Relaxed structures: Cd2Zn3S2Se3

In Cd2Zn3S2Se3, one Zn atom in 9 (next to 2 S and 2 Se) was replaced by Ga, In or Sb. All runs used one cell of 30 atoms, in which the atoms and the lattice relaxed.

Cd2Zn3S2Se3 (Imm2), relaxed in r2SCAN+D4:
{"group": "Imm2", "cell": {"a": 4.013, "b": 4.031, "c": 28.909}, "sites": [["Cd", "2a", 0, 0, 0.212], ["Cd", "2a", 0, 0, 0.5965], ["S", "2b", 0, 0.5, 0.2649], ["S", "2b", 0, 0.5, 0.8506], ["Se", "2b", 0, 0.5, 0.0382], ["Se", "2b", 0, 0.5, 0.4419], ["Se", "2b", 0, 0.5, 0.6541], ["Zn", "2a", 0, 0, 0.3938], ["Zn", "2a", 0, 0, 0.8077], ["Zn", "2a", 0, 0, 0.9903]]}

Ga substituting for Zn (next to 2 S and 2 Se) in Cd2Zn3S2Se3 (Imm2), 1 in 9, relaxed in r2SCAN:
30
Lattice="4.0795 4.0533 0 8.161 -4.0553 0 -2.0397 -2.0266 -14.5001" pbc="T T T"
Se 6.117 -4.053 -13.365
Se 2.044 -0.002 -13.365
Se 6.12 -0.001 -13.366
Cd 4.075 -4.059 -11.689
Cd 0 0 -11.699
Cd 4.086 0.004 -11.689
Se 0.003 -2.02 -10.021
Se 4.081 -2.028 -10.021
Se 8.158 -2.035 -10.021
Cd 2.041 -2.006 -8.362
Cd 6.121 -2.049 -8.362
Cd 2.04 2.027 -8.373
S 6.12 -0.001 -6.855
S 6.109 -4.073 -6.812
S 2.052 0.018 -6.812
Zn 0 0 -5.615
Zn 4.106 -0.007 -5.61
Zn 8.135 0.005 -5.61
S 8.036 -2.03 -4.368
S 4.204 2.028 -4.368
S 4.081 -2.028 -4.349
Ga 2.04 2.027 -3.151
Zn 6.066 -2.017 -3.085
Zn 6.175 2.015 -3.085
Se 6.12 -0.001 -1.669
Se 2.046 -0.027 -1.639
Se 10.194 0.025 -1.639
Zn 4.102 0.001 -0.252
Zn 8.138 -0.003 -0.252
Zn 0 0 -0.243

Ga substituting for Zn (next to 2 S and 2 Se) in Cd2Zn3S2Se3 (Imm2), 1 in 9, relaxed in PBEsol:
30
Lattice="4.0446 4.0275 0 8.0924 -4.0307 0 -2.0223 -2.0137 -14.4111" pbc="T T T"
Se 6.067 -4.027 -13.277
Se 2.025 -0.003 -13.277
Se 6.068 -0.002 -13.276
Cd 4.043 -4.034 -11.611
Cd 0 0 -11.617
Cd 4.05 0.004 -11.611
Se 0.002 -2.009 -9.96
Se 4.046 -2.015 -9.961
Se 8.091 -2.022 -9.96
Cd 2.023 -2 -8.315
Cd 6.069 -2.031 -8.315
Cd 2.022 2.014 -8.321
S 6.06 -4.043 -6.783
S 2.032 0.012 -6.783
S 6.068 -0.002 -6.815
Zn 0 0 -5.592
Zn 4.065 -0.012 -5.585
Zn 8.072 0.008 -5.585
S 4.046 -2.015 -4.327
S 7.989 -2.017 -4.347
S 4.148 2.014 -4.347
Zn 6.021 -2.003 -3.072
Ga 2.022 2.014 -3.112
Zn 6.116 1.999 -3.072
Se 6.068 -0.002 -1.661
Se 2.028 -0.037 -1.626
Se 10.109 0.034 -1.626
Zn 0 0 -0.232
Zn 4.07 -0.001 -0.243
Zn 8.066 -0.003 -0.243

Ga substituting for Zn (next to 2 S and 2 Se) in Cd2Zn3S2Se3 (Imm2), 1 in 9, relaxed in r2SCAN+D4:
30
Lattice="4.064 4.0372 0 8.1297 -4.0388 0 -2.032 -2.0186 -14.444" pbc="T T T"
Se 6.093 -4.038 -13.315
Se 2.036 -0.001 -13.315
Se 6.097 -0.001 -13.316
Cd 0 0 -11.655
Cd 4.059 -4.043 -11.644
Cd 4.071 0.004 -11.644
Se 0.003 -2.012 -9.982
Se 4.065 -2.019 -9.981
Se 8.126 -2.027 -9.982
Cd 2.033 -1.997 -8.327
Cd 6.097 -2.042 -8.327
Cd 2.032 2.019 -8.339
S 6.085 -4.058 -6.783
S 2.044 0.019 -6.783
S 6.097 -0.001 -6.827
Zn 0 0 -5.592
Zn 4.091 -0.007 -5.587
Zn 8.103 0.006 -5.587
S 8.003 -2.021 -4.352
S 4.191 2.02 -4.352
S 4.065 -2.019 -4.332
Zn 6.041 -2.01 -3.073
Ga 2.032 2.019 -3.144
Zn 6.153 2.008 -3.073
Se 6.097 -0.001 -1.664
Se 2.039 -0.027 -1.634
Se 10.155 0.025 -1.634
Zn 4.087 0.002 -0.253
Zn 8.107 -0.004 -0.253
Zn 0 0 -0.246

In substituting for Zn (next to 2 S and 2 Se) in Cd2Zn3S2Se3 (Imm2), 1 in 9, spin-polarized, relaxed in r2SCAN:
30
Lattice="4.1079 4.0714 0 8.216 -4.0714 0 -2.054 -2.0357 -14.5463" pbc="T T T"
Se 6.163 -4.057 -13.375
Se 2.053 -0.015 -13.375
Se 6.162 0 -13.358
Cd 4.108 -4.078 -11.707
Cd 0 0 -11.724
Cd 4.108 0.007 -11.707
Se 0.003 -2.023 -10.053
Se 4.108 -2.036 -10.051
Se 8.213 -2.048 -10.053
Cd 6.163 -2.076 -8.403
Cd 2.053 -1.995 -8.403
Cd 2.054 2.036 -8.423
S 6.132 -4.107 -6.858
S 2.084 0.036 -6.858
S 6.162 0 -6.938
Zn 0 0 -5.689
Zn 4.161 -0.016 -5.669
Zn 8.163 0.016 -5.669
S 7.945 -2.037 -4.483
S 4.379 2.037 -4.483
S 4.108 -2.036 -4.38
In 2.054 2.036 -3.194
Zn 6.07 -2.009 -3.084
Zn 6.253 2.009 -3.084
Se 6.162 0 -1.652
Se 2.064 -0.126 -1.547
Se 10.26 0.126 -1.547
Zn 0 0 -0.179
Zn 4.146 -0.014 -0.213
Zn 8.178 0.014 -0.213

In substituting for Zn (next to 2 S and 2 Se) in Cd2Zn3S2Se3 (Imm2), 1 in 9, spin-polarized, relaxed in PBEsol:
30
Lattice="4.0659 4.0498 0 8.1347 -4.0527 0 -2.0329 -2.0249 -14.4661" pbc="T T T"
Se 6.105 -4.034 -13.3
Se 2.03 -0.018 -13.3
Se 6.1 -0.001 -13.279
Cd 4.072 -4.059 -11.636
Cd 0 0 -11.648
Cd 4.063 0.006 -11.636
Se 0 -2.015 -9.998
Se 4.067 -2.026 -9.998
Se 8.135 -2.037 -9.998
Cd 6.103 -2.056 -8.362
Cd 2.032 -1.996 -8.362
Cd 2.033 2.025 -8.371
S 6.1 -0.001 -6.896
S 6.077 -4.078 -6.833
S 2.057 0.025 -6.833
Zn 0 0 -5.67
Zn 4.108 -0.025 -5.647
Zn 8.093 0.022 -5.647
S 7.912 -2.026 -4.459
S 4.288 2.023 -4.459
S 4.067 -2.026 -4.363
Zn 6.025 -1.993 -3.08
In 2.033 2.025 -3.13
Zn 6.175 1.99 -3.08
Se 6.1 -0.001 -1.651
Se 2.041 -0.142 -1.541
Se 10.16 0.139 -1.541
Zn 0 0 -0.165
Zn 4.109 -0.019 -0.205
Zn 8.092 0.016 -0.205

In substituting for Zn (next to 2 S and 2 Se) in Cd2Zn3S2Se3 (Imm2), 1 in 9, spin-polarized, relaxed in r2SCAN+D4:
30
Lattice="4.0926 4.0565 0 8.1835 -4.0546 0 -2.0463 -2.0282 -14.4961" pbc="T T T"
Se 6.138 -4.041 -13.331
Se 2.046 -0.014 -13.331
Se 6.138 0.001 -13.315
Cd 4.091 -4.062 -11.666
Cd 0 0 -11.686
Cd 4.092 0.008 -11.666
Se 0.004 -2.015 -10.017
Se 4.092 -2.027 -10.014
Se 8.18 -2.04 -10.017
Cd 6.139 -2.07 -8.37
Cd 2.045 -1.984 -8.37
Cd 2.046 2.028 -8.394
S 6.138 0.001 -6.913
S 6.107 -4.093 -6.829
S 2.077 0.038 -6.829
Zn 0 0 -5.669
Zn 4.146 -0.018 -5.648
Zn 8.131 0.02 -5.648
S 7.911 -2.028 -4.47
S 4.365 2.03 -4.47
S 4.092 -2.027 -4.365
In 2.046 2.028 -3.19
Zn 6.046 -2.001 -3.072
Zn 6.23 2.003 -3.072
Se 6.138 0.001 -1.649
Se 2.056 -0.124 -1.543
Se 10.22 0.126 -1.543
Zn 0 0 -0.182
Zn 4.132 -0.013 -0.214
Zn 8.144 0.015 -0.214

Sb substituting for Zn (next to 2 S and 2 Se) in Cd2Zn3S2Se3 (Imm2), 1 in 9, spin-polarized, relaxed in r2SCAN:
30
Lattice="4.1529 4.0315 0 8.2995 -4.0245 0 -2.0764 -2.0157 -14.564" pbc="T T T"
Se 6.197 -4.03 -13.352
Se 2.102 0.006 -13.352
Se 6.226 0.003 -13.382
Cd 0 0 -11.768
Cd 4.118 -4.035 -11.716
Cd 4.182 0.01 -11.716
Se 0.015 -1.989 -10.052
Se 8.284 -2.036 -10.052
Se 4.15 -2.012 -10.04
Cd 2.076 2.016 -8.471
Cd 6.224 -2.083 -8.412
Cd 2.075 -1.942 -8.412
S 6.226 0.003 -6.967
S 6.17 -4.095 -6.838
S 2.129 0.071 -6.838
Zn 0 0 -5.688
Zn 4.247 -0.023 -5.659
Zn 8.205 0.03 -5.659
S 7.852 -2.021 -4.499
S 4.601 2.028 -4.499
S 4.15 -2.012 -4.34
Sb 2.076 2.016 -3.644
Zn 6.073 -2.05 -2.99
Zn 6.38 2.057 -2.99
Se 6.226 0.004 -1.612
Se 2.094 0.014 -1.536
Se 10.359 -0.007 -1.536
Zn 0 0 -0.19
Zn 4.184 0.024 -0.2
Zn 8.268 -0.017 -0.2

Sb substituting for Zn (next to 2 S and 2 Se) in Cd2Zn3S2Se3 (Imm2), 1 in 9, spin-polarized, relaxed in PBEsol:
30
Lattice="4.1297 3.9993 0 8.2635 -4.003 0 -2.0649 -1.9997 -14.3965" pbc="T T T"
Se 6.164 -4.016 -13.196
Se 2.1 0.013 -13.196
Se 6.197 -0.002 -13.236
Cd 4.093 -4.011 -11.576
Cd 0 0 -11.638
Cd 4.17 0.008 -11.576
Se 0.024 -1.971 -9.933
Se 4.132 -2.002 -9.917
Se 8.24 -2.032 -9.933
Cd 2.065 2 -8.382
Cd 6.194 -2.077 -8.307
Cd 2.069 -1.926 -8.307
S 6.197 -0.002 -6.881
S 6.149 -4.079 -6.752
S 2.115 0.076 -6.752
Zn 0 0 -5.612
Zn 4.219 -0.018 -5.596
Zn 8.175 0.014 -5.596
S 7.808 -2.016 -4.433
S 4.585 2.013 -4.433
S 4.132 -2.002 -4.3
Sb 2.065 2 -3.616
Zn 6.03 -2.036 -2.957
Zn 6.364 2.032 -2.957
Se 6.197 -0.002 -1.589
Se 2.088 0.033 -1.541
Se 10.305 -0.037 -1.541
Zn 0 0 -0.204
Zn 4.164 0.03 -0.197
Zn 8.229 -0.034 -0.197

Sb substituting for Zn (next to 2 S and 2 Se) in Cd2Zn3S2Se3 (Imm2), 1 in 9, spin-polarized, relaxed in r2SCAN+D4:
30
Lattice="4.1391 4.0131 0 8.2706 -4.0048 0 -2.0695 -2.0066 -14.5001" pbc="T T T"
Se 6.171 -4.014 -13.293
Se 2.099 0.009 -13.293
Se 6.205 0.004 -13.33
Cd 4.098 -4.015 -11.665
Cd 0 0 -11.723
Cd 4.172 0.01 -11.665
Se 0.018 -1.977 -10.007
Se 4.135 -2.002 -9.991
Se 8.253 -2.027 -10.007
Cd 6.203 -2.078 -8.37
Cd 2.068 -1.927 -8.37
Cd 2.07 2.007 -8.437
S 6.205 0.004 -6.936
S 6.148 -4.08 -6.802
S 2.123 0.075 -6.802
Zn 0 0 -5.659
Zn 4.234 -0.022 -5.631
Zn 8.175 0.031 -5.631
S 7.816 -2.01 -4.475
S 4.594 2.019 -4.475
S 4.135 -2.002 -4.319
Sb 2.07 2.007 -3.65
Zn 6.047 -2.043 -2.972
Zn 6.363 2.051 -2.972
Se 6.205 0.004 -1.604
Se 2.087 0.027 -1.534
Se 10.323 -0.018 -1.534
Zn 0 0 -0.197
Zn 4.169 0.029 -0.203
Zn 8.241 -0.02 -0.203
